Relaxed structures: Ag2ZnSnS4

In Ag2ZnSnS4, every Zn atom was replaced by Mg, Co or Cu. Each began in the structure of Ag2ZnSnS4, and the atoms and the lattice relaxed within its symmetry.

Ag2CoSnS4 (I-42m), spin-polarized, relaxed in r2SCAN (VASP):
{"group": "I-42m", "cell": {"a": 5.458, "c": 12.05}, "sites": [["Ag", "4d", 0, 0.5, 0.25], ["Co", "2a", 0, 0, 0], ["S", "8i", 0.2389, 0.2389, 0.1135], ["Sn", "2b", 0, 0, 0.5]]}

Ag2CuSnS4 (I-42m), relaxed in PBEsol (GPAW):
{"group": "I-42m", "cell": {"a": 5.414, "c": 11.723}, "sites": [["Ag", "4d", 0, 0.5, 0.25], ["Cu", "2a", 0, 0, 0], ["S", "8i", 0.2358, 0.2358, 0.1169], ["Sn", "2b", 0, 0, 0.5]]}
